Relaxed structures: InGaO3

A uniaxial stress strained InGaO3 along [010]. Positive strain is tensile. Indices refer to the conventional cell of the ordered crystal (Cm). The atoms and the rest of the lattice relaxed, so that the only stress is the imposed one.

InGaO3 (Cm), -3% uniaxial strain along [010], relaxed in PBEsol (VASP):
{"group": "Cm", "cell": {"a": 12.314, "b": 3.084, "c": 6.469, "beta": 105.94}, "sites": [["Ga", "2a", 0.1045, 0, 0.8096], ["Ga", "2a", 0.3496, 0, 0.6841], ["In", "2a", 0.1507, 0.5, 0.3349], ["In", "2a", 0.3679, 0.5, 0.1738], ["O", "2a", 0.0174, 0.5, 0.769], ["O", "2a", 0.1704, 0, 0.5778], ["O", "2a", 0.1945, 0, 0.1043], ["O", "2a", 0.3307, 0.5, 0.8496], ["O", "2a", 0.333, 0.5, 0.469], ["O", "2a", 0.4815, 0, 0.2279]]}

InGaO3 (Cm), -1.5% uniaxial strain along [010], relaxed in PBEsol (VASP):
{"group": "Cm", "cell": {"a": 12.253, "b": 3.132, "c": 6.451, "beta": 106.02}, "sites": [["Ga", "2a", 0.1036, 0, 0.8096], ["Ga", "2a", 0.3494, 0, 0.6846], ["In", "2a", 0.1509, 0.5, 0.3355], ["In", "2a", 0.3685, 0.5, 0.174], ["O", "2a", 0.0178, 0.5, 0.7678], ["O", "2a", 0.1705, 0, 0.5775], ["O", "2a", 0.1936, 0, 0.1048], ["O", "2a", 0.3316, 0.5, 0.8491], ["O", "2a", 0.3333, 0.5, 0.4693], ["O", "2a", 0.4807, 0, 0.2278]]}

InGaO3 (Cm), +1.5% uniaxial strain along [010], relaxed in PBEsol (VASP):
{"group": "Cm", "cell": {"a": 12.131, "b": 3.227, "c": 6.418, "beta": 106.19}, "sites": [["Ga", "2a", 0.1018, 0, 0.8095], ["Ga", "2a", 0.3493, 0, 0.6857], ["In", "2a", 0.1512, 0.5, 0.3366], ["In", "2a", 0.37, 0.5, 0.1744], ["O", "2a", 0.0186, 0.5, 0.7653], ["O", "2a", 0.1708, 0, 0.5771], ["O", "2a", 0.1915, 0, 0.1056], ["O", "2a", 0.3336, 0.5, 0.8482], ["O", "2a", 0.3339, 0.5, 0.4695], ["O", "2a", 0.4792, 0, 0.228]]}

InGaO3 (Cm), +3% uniaxial strain along [010], relaxed in PBEsol (VASP):
{"group": "Cm", "cell": {"a": 12.08, "b": 3.275, "c": 6.399, "beta": 106.27}, "sites": [["Ga", "2a", 0.1007, 0, 0.8091], ["Ga", "2a", 0.3492, 0, 0.6863], ["In", "2a", 0.1514, 0.5, 0.3367], ["In", "2a", 0.3712, 0.5, 0.1748], ["O", "2a", 0.0188, 0.5, 0.7638], ["O", "2a", 0.1711, 0, 0.5771], ["O", "2a", 0.19, 0, 0.1058], ["O", "2a", 0.3341, 0.5, 0.4694], ["O", "2a", 0.3349, 0.5, 0.848], ["O", "2a", 0.4785, 0, 0.2289]]}

InGaO3 (Cm), +3% uniaxial strain along [010], other dimensions held, relaxed in PBEsol (VASP):
{"group": "Cm", "cell": {"a": 12.194, "b": 3.275, "c": 6.434, "beta": 106.1}, "sites": [["Ga", "2a", 0.0999, 0, 0.8083], ["Ga", "2a", 0.349, 0, 0.6859], ["In", "2a", 0.1514, 0.5, 0.3361], ["In", "2a", 0.3725, 0.5, 0.1756], ["O", "2a", 0.018, 0.5, 0.762], ["O", "2a", 0.1719, 0, 0.5788], ["O", "2a", 0.1881, 0, 0.1043], ["O", "2a", 0.3327, 0.5, 0.4673], ["O", "2a", 0.3371, 0.5, 0.8492], ["O", "2a", 0.4793, 0, 0.2325]]}
